Relaxed structures: Ba2CoReO6

One point defect at a time was put into Ba2CoReO6: O vacancy; Co vacancy; Co-on-Re antisite. The perfect cell has 40 atoms. Its lattice was held, and the atoms relaxed.

A neutral O vacancy in Ba2CoReO6 (Fm-3m), 40-atom cell, spin-polarized, not the ground state, relaxed in r2SCAN (doubtful):
{"group": "P4mm", "cell": {"a": 8.07, "c": 8.07}, "sites": [["Ba", "4d", 0.2472, 0.2472, 0.2498], ["Ba", "4d", 0.2533, 0.2533, 0.7511], ["Co", "1a", 0, 0, 0.9964], ["Co", "1b", 0.5, 0.5, 0.9996], ["Co", "2c", 0, 0.5, 0.4972], ["O", "1a", 0, 0, 0.2654], ["O", "1a", 0, 0, 0.7386], ["O", "1b", 0.5, 0.5, 0.7425], ["O", "2c", 0, 0.5, 0.2397], ["O", "2c", 0, 0.5, 0.7621], ["O", "4e", 0, 0.2352, 0.5017], ["O", "4e", 0, 0.2637, 0.9996], ["O", "4f", 0.2414, 0.5, 0.0056], ["O", "4f", 0.261, 0.5, 0.49], ["Re", "1a", 0, 0, 0.5042], ["Re", "1b", 0.5, 0.5, 0.499], ["Re", "2c", 0, 0.5, 0.0019]]}

A neutral O vacancy in Ba2CoReO6 (Fm-3m), 40-atom cell, spin-polarized, not the ground state, relaxed in PBEsol (doubtful):
{"group": "P4mm", "cell": {"a": 7.994, "c": 7.994}, "sites": [["Ba", "4d", 0.2468, 0.2468, 0.25], ["Ba", "4d", 0.2488, 0.2488, 0.7522], ["Co", "1a", 0, 0, 0.999], ["Co", "1b", 0.5, 0.5, 0.9972], ["Co", "2c", 0, 0.5, 0.4989], ["O", "1a", 0, 0, 0.2621], ["O", "1a", 0, 0, 0.7414], ["O", "1b", 0.5, 0.5, 0.7465], ["O", "2c", 0, 0.5, 0.2405], ["O", "2c", 0, 0.5, 0.7603], ["O", "4e", 0, 0.2393, 0.5021], ["O", "4e", 0, 0.2609, 0.9989], ["O", "4f", 0.2422, 0.5, 0.0057], ["O", "4f", 0.263, 0.5, 0.4853], ["Re", "1a", 0, 0, 0.5025], ["Re", "1b", 0.5, 0.5, 0.5099], ["Re", "2c", 0, 0.5, 0.002]]}

A neutral Co vacancy in Ba2CoReO6 (Fm-3m), 40-atom cell, spin-polarized, not the ground state, relaxed in r2SCAN:
{"group": "Pm-3m", "cell": {"a": 8.07}, "sites": [["Ba", "8g", 0.2449, 0.2449, 0.2449], ["Co", "3c", 0, 0.5, 0.5], ["O", "6e", 0, 0, 0.2719], ["O", "6f", 0.2634, 0.5, 0.5], ["O", "12h", 0, 0.2374, 0.5], ["Re", "1b", 0.5, 0.5, 0.5], ["Re", "3d", 0, 0, 0.5]]}

A neutral Co vacancy in Ba2CoReO6 (Fm-3m), 40-atom cell, spin-polarized, not the ground state, relaxed in PBEsol:
{"group": "Pm-3m", "cell": {"a": 7.994}, "sites": [["Ba", "8g", 0.2443, 0.2443, 0.2443], ["Co", "3c", 0, 0.5, 0.5], ["O", "6e", 0, 0, 0.2686], ["O", "6f", 0.2614, 0.5, 0.5], ["O", "12h", 0, 0.2395, 0.5], ["Re", "1b", 0.5, 0.5, 0.5], ["Re", "3d", 0, 0, 0.5]]}

A neutral Co-on-Re antisite in Ba2CoReO6 (Fm-3m), 40-atom cell, spin-polarized, not the ground state, relaxed in r2SCAN:
{"group": "Pm-3m", "cell": {"a": 8.07}, "sites": [["Ba", "8g", 0.257, 0.257, 0.257], ["Co", "1a", 0, 0, 0], ["Co", "1b", 0.5, 0.5, 0.5], ["Co", "3c", 0, 0.5, 0.5], ["O", "6e", 0, 0, 0.2655], ["O", "6f", 0.2359, 0.5, 0.5], ["O", "12h", 0, 0.2341, 0.5], ["Re", "3d", 0, 0, 0.5]]}

A neutral Co-on-Re antisite in Ba2CoReO6 (Fm-3m), 40-atom cell, spin-polarized, not the ground state, relaxed in PBEsol (doubtful):
{"group": "Pm-3m", "cell": {"a": 7.994}, "sites": [["Ba", "8g", 0.2589, 0.2589, 0.2589], ["Co", "1a", 0, 0, 0], ["Co", "1b", 0.5, 0.5, 0.5], ["Co", "3c", 0, 0.5, 0.5], ["O", "6e", 0, 0, 0.2632], ["O", "6f", 0.2515, 0.5, 0.5], ["O", "12h", 0, 0.2381, 0.5], ["Re", "3d", 0, 0, 0.5]]}
